Hg2Ge2P3As (C2)

The starting structure is a calculated one from the Open Quantum Materials Database.

Method
Structure relaxed by PBEsol in the program GPAW. Relaxed separately: the hybrid HSE06 (VASP), the machine-learned potential SevenNet-l3i5+D3(BJ) and r2SCAN (GPAW).

Computing times, on virtual CPUs of a shared Intel Xeon server
Method | k-points | One run
PBEsol (GPAW) | 5×5×5 | 2.6 min on 2 CPUs
r2SCAN (GPAW) | 5×5×5 | 3.3 min on 6 CPUs
HSE12 (VASP) | 3×3×3 | not given
HSE06 (VASP) | 3×3×3 | not given
SevenNet-l3i5+D3(BJ) | n/a | under 1 s on 1 CPU
One run is the wall time to compute the 8-atom cell from scratch, at fixed geometry with those k-points, plus any analysis of its bands, orbitals and charges, which differs between methods. Semilocal runs correct the energies, forces and stresses of HSE12 (VASP) and HSE06 (VASP) for a coarse k-mesh, and a single run's time leaves them out.

Spin-orbit coupling is left out of the properties listed below, though the crystal holds Hg. The formation energy's elemental references include orthorhombic P. The HSE06 k-mesh is coarse, which can put its gap about 0.1 eV off.

Structure
data_Hg2Ge2P3As
_symmetry_space_group_name_H-M 'C2'
_symmetry_Int_Tables_number 5
_cell_length_a 12.439
_cell_length_b 5.753
_cell_length_c 5.786
_cell_angle_alpha 90
_cell_angle_beta 117.26
_cell_angle_gamma 90
loop_
_atom_site_label
_atom_site_fract_x
_atom_site_fract_y
_atom_site_fract_z
P1 0 0.2674 0.5
P2 0.2491 0.2359 0.2789
Ge1 0.1263 0.4853 0.3798
As1 0 0.7198 0
Hg1 0.3697 0.4992 0.1325

Hg has 1 As at 2.63 and 3 P at 2.52 to 2.55 Å; Ge has 1 As at 2.44 and 3 P at 2.35 to 2.36 Å.

Stability
At 0 K, PBEsol finds no imaginary vibration at the zone centre.

Properties
Property | PBEsol | HSE06 | SevenNet-l3i5+D3(BJ) | r2SCAN
Band gap (eV) | 0.00 | 0.60 | n/a | 0.11
Formation energy (eV/atom) | 0.004 | −0.016 | 0.068 | n/a
Volume per atom (Å³) | 23.00 | 22.96 | 23.19 | 23.24
Bulk modulus (GPa) | 71 | n/a | 72 | 71
Harmonic-mean electron mass (m_e) | n/a | 0.044 | n/a | n/a
Harmonic-mean hole mass (m_e) | n/a | 0.10 | n/a | n/a
Shear modulus (GPa) | 35 | n/a | 21 | 37
Debye temperature from elasticity (K) | 271 | n/a | 211 | 280

It has no band gap in PBEsol.